Computed properties of YZnPb2 (P4/nmm)

YZnPb2 was derived from YZnSn2 (P4/nmm) by replacing Sn by Pb.

The geometry is from r2SCAN (VASP, 450 eV cutoff) under symmetry constraints. Values from PBEsol (VASP) and the machine-learned potential PET-OMAD-S follow a separate relaxation.

Computing times, on virtual CPUs of a shared Intel Xeon server
Method | k-points | One run
r2SCAN (VASP) | 9×9×4 | not given
r2SCAN (GPAW) | 9×9×4 | 3.2 min on 8 CPUs
PBEsol (VASP) | 9×9×4 | not given
r2SCAN-L (VASP) | 9×9×4 | not given
PET-OMAD-S | n/a | under 1 s on 1 CPU
One run is the wall time to compute the 8-atom cell from scratch, at fixed geometry with those k-points, plus any analysis of its bands, orbitals and charges, which differs between methods.

The density of states is a broadened average over interpolated bands, and can be 20% or more from the value at the Fermi level itself.

Tetragonal, P4/nmm (No. 129, origin choice 1), with a = 4.476 Å, c = 9.954 Å
Zn 2a (0, 0, 0)
Y 2c (1/2, 0, 0.240)
Pb 2b (0, 0, 1/2), 2c (0, 1/2, 0.185)

At 0 K, PET-OMAD-S finds a vibration that is very soft or unstable.

Property | Method and value
Formation energy (eV/atom) | r2SCAN gives −0.375, PBEsol gives −0.332, PET-OMAD-S gives −0.327
Volume per atom (Å³) | r2SCAN gives 24.93, PBEsol gives 24.11, PET-OMAD-S gives 24.19
Bulk modulus (GPa) | PET-OMAD-S gives 54
Density of states at E_F (states/eV per atom) | r2SCAN gives 0.41, PBEsol gives 0.47

It has no band gap in r2SCAN, and the states at the Fermi level are mainly Y d and Pb p.